Relaxed structures: TiSnSe4

In TiSnSe4, every Sn atom was replaced by Ge, Mo or Pt. Each began in the structure of TiSnSe4, and the atoms and the lattice relaxed within its symmetry.

TiMoSe4 (P2/m), unstable to distortion according to a learned potential, relaxed in rVV10:
{"group": "P2/m", "cell": {"a": 5.999, "b": 3.472, "c": 6.25, "beta": 90.15}, "sites": [["Mo", "1e", 0.5, 0.5, 0], ["Se", "2m", 0.3317, 0, 0.7377], ["Se", "2n", 0.1646, 0.5, 0.2597], ["Ti", "1a", 0, 0, 0]]}

TiGeSe4 (P2/m), held on the lattice of TiSnSe4, relaxed in rVV10:
{"group": "P2/m", "cell": {"a": 5.984, "b": 3.733, "c": 6.743, "beta": 90.33}, "sites": [["Ge", "1f", 0, 0.5, 0.5], ["Se", "2m", 0.2469, 0, 0.682], ["Se", "2n", 0.2476, 0.5, 0.1604], ["Ti", "1a", 0, 0, 0]]}
